Relaxed structures: La2PdZn

In La2PdZn, one Zn atom in 8 was replaced by Mg, Al or Ga. All runs used one cell of 32 atoms, in which the atoms and the lattice relaxed.

La2PdZn (P21/m), relaxed in HSE06:
{"group": "P2_1/m", "cell": {"a": 6.149, "b": 4.802, "c": 7.914, "beta": 111.77}, "sites": [["La", "2e", 0.2164, 0.25, 0.93], ["La", "2e", 0.2407, 0.25, 0.4224], ["Pd", "2e", 0.3937, 0.75, 0.2146], ["Zn", "2e", 0.3371, 0.75, 0.7113]]}

La2PdZn (P21/m), relaxed in HISS:
{"group": "P2_1/m", "cell": {"a": 6.157, "b": 4.831, "c": 7.944, "beta": 112.08}, "sites": [["La", "2e", 0.2177, 0.25, 0.9292], ["La", "2e", 0.241, 0.25, 0.4226], ["Pd", "2e", 0.3917, 0.75, 0.2135], ["Zn", "2e", 0.3379, 0.75, 0.7108]]}

Mg substituting for Zn in La2PdZn (P21/m), 1 in 8, relaxed in r2SCAN:
32
Lattice="-3.0586 -4.7387 7.4221 3.0586 -4.7387 -7.4221 9.1899 0 7.3995" pbc="T T T"
La 2.906 -5.923 -4.26
Zn 3.194 -3.547 -2.104
Pd 1.749 -5.923 -1.531
La 4.601 -5.923 -0.53
La 1.488 -8.307 0.526
La 7.594 -3.631 0.45
La 1.488 -3.54 0.526
Pd 4.364 -8.291 1.563
Pd 4.364 -3.556 1.563
Pd 10.495 -3.573 1.559
Zn 2.969 -5.923 2.102
Zn 9.094 -5.923 2.079
Zn 2.91 -1.185 2.122
La 5.976 -5.923 3.138
La 5.85 -1.185 3.136
La -0.069 -5.923 3.191
La 3.233 -8.264 4.26
La 9.398 -3.661 4.294
La 3.233 -3.583 4.26
Zn 6.255 -8.291 5.265
Zn 0.135 -3.561 5.318
Zn 6.255 -3.556 5.265
Pd -1.322 -5.923 5.803
Pd 4.772 -1.185 5.804
Pd 4.829 -5.923 5.863
La 7.717 -5.923 6.841
La 7.685 -1.185 6.826
La 1.55 -5.923 6.924
La 4.536 -3.477 7.872
Pd 7.436 -3.535 8.981
Mg 6.016 -5.923 9.569
La 6.339 -3.447 11.716

Mg substituting for Zn in La2PdZn (P21/m), 1 in 8, relaxed in PBEsol:
32
Lattice="-3.0272 -4.6545 7.298 3.0272 -4.6545 -7.298 8.9897 0 7.232" pbc="T T T"
La 2.907 -5.818 -4.173
Zn 3.1 -3.48 -2.041
Pd 1.739 -5.818 -1.495
La 4.584 -5.818 -0.577
La 7.376 -3.584 0.448
La 1.392 -8.171 0.539
La 1.392 -3.466 0.539
Pd 4.271 -8.151 1.506
Pd 4.271 -3.485 1.506
Pd 10.301 -3.525 1.464
Zn 2.93 -5.818 1.989
Zn 8.936 -5.818 1.996
Zn 2.89 -1.164 2.065
La -0.037 -5.818 3.127
La 5.881 -5.818 3.08
La 5.784 -1.164 3.075
La 3.112 -8.097 4.166
La 9.159 -3.578 4.158
La 3.112 -3.54 4.166
Zn 6.084 -8.137 5.197
Zn 6.084 -3.499 5.197
Zn 0.073 -3.502 5.257
Pd -1.32 -5.818 5.715
Pd 4.674 -1.164 5.685
Pd 4.724 -5.818 5.794
La 7.649 -5.818 6.643
La 7.563 -1.164 6.672
La 1.552 -5.818 6.777
La 4.349 -3.397 7.746
Pd 7.274 -3.457 8.762
Mg 5.899 -5.818 9.273
La 6.132 -3.404 11.456

Mg substituting for Zn in La2PdZn (P21/m), 1 in 8, relaxed in HSE06:
32
Lattice="-3.1328 -4.8223 7.3702 3.1328 -4.8223 -7.3702 9.2209 0 7.2685" pbc="T T T"
La 2.931 -6.028 -4.256
Zn 3.239 -3.61 -2.125
Pd 1.794 -6.028 -1.542
La 4.637 -6.028 -0.581
La 7.69 -3.68 0.41
La 1.529 -8.45 0.515
La 1.529 -3.606 0.515
Pd 4.37 -8.442 1.526
Pd 4.37 -3.614 1.526
Pd 10.544 -3.628 1.491
Zn 9.144 -6.028 2.006
Zn 2.982 -6.028 2.06
Zn 2.92 -1.206 2.106
La 5.99 -6.028 3.047
La -0.11 -6.028 3.144
La 5.875 -1.206 3.057
La 3.251 -8.409 4.208
La 9.461 -3.725 4.209
La 3.251 -3.647 4.208
Zn 6.279 -8.435 5.158
Zn 0.106 -3.623 5.245
Zn 6.279 -3.621 5.158
Pd -1.349 -6.028 5.744
Pd 4.8 -1.206 5.714
Pd 4.862 -6.028 5.755
La 7.705 -6.028 6.742
La 7.676 -1.206 6.704
La 1.487 -6.028 6.845
La 4.557 -3.553 7.781
Pd 7.411 -3.605 8.861
Mg 5.997 -6.028 9.488
La 6.328 -3.509 11.579

Mg substituting for Zn in La2PdZn (P21/m), 1 in 8, relaxed in HISS:
32
Lattice="-3.1191 -4.8515 7.3165 3.1191 -4.8515 -7.3165 9.3276 0 7.2761" pbc="T T T"
La 2.921 -6.064 -4.24
Zn 3.245 -3.636 -2.123
Pd 1.798 -6.064 -1.504
La 4.661 -6.064 -0.579
La 1.572 -8.501 0.532
La 7.783 -3.687 0.463
La 1.572 -3.628 0.532
Pd 4.419 -8.49 1.524
Pd 4.419 -3.639 1.524
Pd 10.637 -3.648 1.533
Zn 9.232 -6.064 2.032
Zn 3.033 -6.064 2.078
Zn 2.955 -1.213 2.127
La 6.051 -6.064 3.041
La -0.101 -6.064 3.114
La 5.912 -1.213 3.057
La 3.303 -8.457 4.209
La 3.303 -3.672 4.209
La 9.562 -3.777 4.257
Zn 6.343 -8.487 5.135
Zn 6.343 -3.642 5.135
Zn 0.126 -3.642 5.194
Pd -1.345 -6.064 5.705
Pd 4.921 -6.064 5.746
Pd 4.855 -1.213 5.724
La 7.754 -1.213 6.665
La 1.505 -6.064 6.797
La 7.747 -6.064 6.764
La 4.664 -3.59 7.78
Pd 7.518 -3.63 8.85
Mg 6.091 -6.064 9.563
La 6.443 -3.501 11.573

Al substituting for Zn in La2PdZn (P21/m), 1 in 8, relaxed in r2SCAN:
32
Lattice="-2.981 -4.7092 7.4968 2.981 -4.7092 -7.4968 9.1354 0 7.5443" pbc="T T T"
La 2.848 -5.887 -4.296
Zn 3.123 -3.54 -2.116
Pd 1.722 -5.887 -1.566
La 4.555 -5.887 -0.49
La 1.475 -8.233 0.546
La 1.475 -3.54 0.546
La 7.518 -3.544 0.519
Pd 4.356 -8.245 1.605
Pd 4.356 -3.528 1.605
Pd 10.383 -3.481 1.641
Zn 2.928 -1.177 2.147
Zn 2.951 -5.887 2.17
Zn 9.011 -5.887 2.172
La 5.937 -5.887 3.216
La 5.932 -1.177 3.208
La -0.107 -5.887 3.251
La 3.224 -8.251 4.311
La 3.224 -3.522 4.311
La 9.288 -3.548 4.36
Zn 6.197 -8.244 5.379
Zn 0.142 -3.524 5.381
Zn 6.197 -3.529 5.379
Pd 4.777 -5.887 5.893
Pd 4.773 -1.177 5.91
Pd -1.266 -5.887 5.958
La 1.569 -5.887 6.993
La 7.653 -5.887 6.971
La 7.645 -1.177 7.021
La 4.537 -3.52 8.015
Pd 7.402 -3.583 9.138
Al 6.033 -5.887 9.674
La 6.307 -3.516 11.857

Al substituting for Zn in La2PdZn (P21/m), 1 in 8, relaxed in PBEsol:
32
Lattice="-2.9346 -4.6129 7.3926 2.9346 -4.6129 -7.3926 8.9558 0 7.4246" pbc="T T T"
La 2.856 -5.766 -4.225
Zn 3.026 -3.461 -2.06
Pd 1.684 -5.766 -1.534
La 4.514 -5.766 -0.51
La 7.33 -3.483 0.529
La 1.39 -8.067 0.561
La 1.39 -3.465 0.561
Pd 4.271 -8.073 1.57
Pd 4.271 -3.459 1.57
Pd 10.195 -3.416 1.58
Zn 2.926 -5.766 2.112
Zn 8.889 -5.766 2.105
Zn 2.908 -1.153 2.088
La -0.062 -5.766 3.202
La 5.864 -5.766 3.172
La 5.852 -1.153 3.16
La 3.107 -8.08 4.247
La 3.107 -3.452 4.247
La 9.061 -3.475 4.275
Zn 6.038 -8.075 5.321
Zn 0.092 -3.458 5.332
Zn 6.038 -3.457 5.321
Pd 4.685 -5.766 5.834
Pd 4.67 -1.153 5.833
Pd -1.255 -5.766 5.879
La 7.571 -5.766 6.828
La 1.595 -5.766 6.872
La 7.554 -1.153 6.875
La 4.395 -3.437 7.922
Pd 7.261 -3.503 8.973
Al 5.945 -5.766 9.485
La 6.126 -3.444 11.667

Al substituting for Zn in La2PdZn (P21/m), 1 in 8, relaxed in HSE06:
32
Lattice="-3.1146 -4.8042 7.396 3.1146 -4.8042 -7.396 9.1853 0 7.3" pbc="T T T"
La 2.913 -6.005 -4.283
Zn 3.205 -3.61 -2.142
Pd 1.805 -6.005 -1.582
La 4.618 -6.005 -0.557
La 7.656 -3.604 0.44
La 1.538 -8.403 0.514
La 1.538 -3.608 0.514
Pd 4.373 -8.415 1.539
Pd 4.373 -3.595 1.539
Pd 10.477 -3.535 1.513
Zn 9.107 -6.005 2.024
Zn 2.969 -6.005 2.097
Zn 2.94 -1.201 2.094
La -0.174 -6.005 3.147
La 5.964 -6.005 3.074
La 5.963 -1.201 3.068
La 3.242 -8.413 4.217
La 3.242 -3.598 4.217
La 9.393 -3.627 4.194
Zn 6.233 -8.407 5.201
Zn 6.233 -3.603 5.201
Zn 0.09 -3.596 5.254
Pd 4.822 -6.005 5.726
Pd 4.812 -1.201 5.749
Pd -1.321 -6.005 5.831
La 1.476 -6.005 6.835
La 7.652 -6.005 6.785
La 7.656 -1.201 6.78
La 4.541 -3.602 7.836
Pd 7.362 -3.672 8.909
Al 5.988 -6.005 9.472
La 6.278 -3.579 11.59

Al substituting for Zn in La2PdZn (P21/m), 1 in 8, relaxed in HISS:
32
Lattice="-3.1083 -4.8298 7.3765 3.1083 -4.8298 -7.3765 9.2529 0 7.3148" pbc="T T T"
La 2.91 -6.037 -4.277
Zn 3.206 -3.629 -2.144
Pd 1.807 -6.037 -1.566
La 4.624 -6.037 -0.559
La 1.568 -8.449 0.527
La 1.568 -3.625 0.527
La 7.713 -3.621 0.47
Pd 4.404 -8.461 1.542
Pd 4.404 -3.614 1.542
Pd 10.537 -3.554 1.537
Zn 3.001 -6.037 2.108
Zn 9.164 -6.037 2.057
Zn 2.972 -1.207 2.115
La -0.167 -6.037 3.132
La 6 -6.037 3.078
La 5.998 -1.207 3.075
La 3.274 -8.453 4.224
La 9.455 -3.65 4.224
La 3.274 -3.621 4.224
Zn 6.271 -8.451 5.199
Zn 0.097 -3.616 5.233
Zn 6.271 -3.624 5.199
Pd 4.862 -6.037 5.736
Pd -1.316 -6.037 5.82
Pd 4.85 -1.207 5.758
La 1.481 -6.037 6.82
La 7.693 -6.037 6.793
La 7.695 -1.207 6.782
La 4.605 -3.624 7.846
Pd 7.428 -3.691 8.914
Al 6.05 -6.037 9.497
La 6.347 -3.595 11.6

Ga substituting for Zn in La2PdZn (P21/m), 1 in 8, relaxed in r2SCAN:
32
Lattice="-2.9971 -4.7007 7.4934 2.9971 -4.7007 -7.4934 9.1299 0 7.5191" pbc="T T T"
La 2.853 -5.876 -4.323
Zn 3.123 -3.536 -2.14
Pd 1.702 -5.876 -1.592
La 4.555 -5.876 -0.493
La 1.499 -8.206 0.53
La 1.499 -3.546 0.53
La 7.553 -3.513 0.519
Pd 4.381 -8.231 1.598
Pd 4.381 -3.521 1.598
Pd 10.45 -3.515 1.616
Zn 2.936 -1.175 2.134
Zn 2.947 -5.876 2.178
Zn 8.998 -5.876 2.159
La -0.158 -5.876 3.217
La 5.937 -5.876 3.194
La 5.951 -1.175 3.195
La 3.219 -8.246 4.307
La 3.219 -3.506 4.307
La 9.275 -3.52 4.33
Zn 6.19 -8.231 5.363
Zn 0.126 -3.515 5.354
Zn 6.19 -3.521 5.363
Pd 4.753 -5.876 5.862
Pd 4.752 -1.175 5.91
Pd -1.29 -5.876 5.952
La 1.547 -5.876 6.97
La 7.6 -5.876 7.009
La 7.635 -1.175 7.022
La 4.556 -3.538 8.013
Pd 7.453 -3.536 9.109
Ga 5.969 -5.876 9.692
La 6.278 -3.531 11.824

Ga substituting for Zn in La2PdZn (P21/m), 1 in 8, relaxed in PBEsol:
32
Lattice="-2.9331 -4.6036 7.4004 2.9331 -4.6036 -7.4004 8.9481 0 7.431" pbc="T T T"
La 2.853 -5.754 -4.253
Zn 3.018 -3.459 -2.083
Pd 1.658 -5.754 -1.562
La 4.506 -5.754 -0.5
La 1.414 -8.035 0.548
La 1.414 -3.474 0.548
La 7.351 -3.443 0.543
Pd 4.289 -8.055 1.572
Pd 4.289 -3.454 1.572
Pd 10.232 -3.436 1.588
Zn 2.924 -5.754 2.141
Zn 8.874 -5.754 2.103
Zn 2.915 -1.151 2.073
La -0.102 -5.754 3.189
La 5.868 -5.754 3.164
La 5.868 -1.151 3.162
La 3.103 -8.085 4.251
La 9.037 -3.452 4.272
La 3.103 -3.424 4.251
Zn 6.025 -8.062 5.322
Zn 0.085 -3.446 5.317
Zn 6.025 -3.447 5.322
Pd 4.659 -5.754 5.804
Pd -1.261 -5.754 5.89
Pd 4.657 -1.151 5.86
La 1.588 -5.754 6.861
La 7.506 -5.754 6.894
La 7.55 -1.151 6.896
La 4.418 -3.462 7.943
Pd 7.298 -3.469 8.988
Ga 5.9 -5.754 9.546
La 6.104 -3.454 11.673

Ga substituting for Zn in La2PdZn (P21/m), 1 in 8, relaxed in HSE06:
32
Lattice="-3.0953 -4.7964 7.3688 3.0953 -4.7964 -7.3688 9.2173 0 7.3092" pbc="T T T"
La 2.897 -5.995 -4.281
Zn 3.193 -3.606 -2.146
Pd 1.778 -5.995 -1.581
La 4.612 -5.995 -0.543
La 1.551 -8.382 0.521
La 1.551 -3.609 0.521
La 7.688 -3.578 0.479
Pd 4.402 -8.403 1.547
Pd 4.402 -3.588 1.547
Pd 10.55 -3.577 1.524
Zn 2.97 -5.995 2.121
Zn 9.109 -5.995 2.064
Zn 2.96 -1.199 2.104
La -0.207 -5.995 3.115
La 5.974 -5.995 3.073
La 5.999 -1.199 3.073
La 3.26 -8.407 4.227
La 3.26 -3.584 4.227
La 9.408 -3.597 4.202
Zn 6.255 -8.395 5.2
Zn 0.098 -3.589 5.223
Zn 6.255 -3.596 5.2
Pd 4.827 -5.995 5.718
Pd -1.315 -5.995 5.828
Pd 4.824 -1.199 5.763
La 1.489 -5.995 6.807
La 7.656 -5.995 6.814
La 7.679 -1.199 6.806
La 4.593 -3.617 7.848
Pd 7.455 -3.618 8.893
Ga 5.989 -5.995 9.483
La 6.313 -3.598 11.571

Ga substituting for Zn in La2PdZn (P21/m), 1 in 8, relaxed in HISS:
32
Lattice="-3.0854 -4.8234 7.3738 3.0854 -4.8234 -7.3738 9.2442 0 7.3371" pbc="T T T"
La 2.891 -6.029 -4.281
Zn 3.184 -3.627 -2.149
Pd 1.779 -6.029 -1.576
La 4.605 -6.029 -0.541
La 1.568 -8.43 0.531
La 1.568 -3.628 0.531
La 7.714 -3.596 0.498
Pd 10.567 -3.596 1.541
Pd 4.41 -8.451 1.553
Pd 4.41 -3.607 1.553
Zn 2.985 -6.029 2.134
Zn 9.13 -6.029 2.093
Zn 2.977 -1.206 2.12
La -0.204 -6.029 3.12
La 5.988 -6.029 3.09
La 6.016 -1.206 3.089
La 3.274 -8.453 4.237
La 3.274 -3.606 4.237
La 9.428 -3.613 4.224
Zn 6.267 -8.442 5.215
Zn 0.099 -3.609 5.225
Zn 6.267 -3.616 5.215
Pd 4.848 -6.029 5.736
Pd -1.305 -6.029 5.84
Pd 4.845 -1.206 5.784
La 1.489 -6.029 6.814
La 7.671 -6.029 6.834
La 7.69 -1.206 6.83
La 4.629 -3.639 7.872
Pd 7.482 -3.639 8.915
Ga 6.02 -6.029 9.513
La 6.343 -3.622 11.597
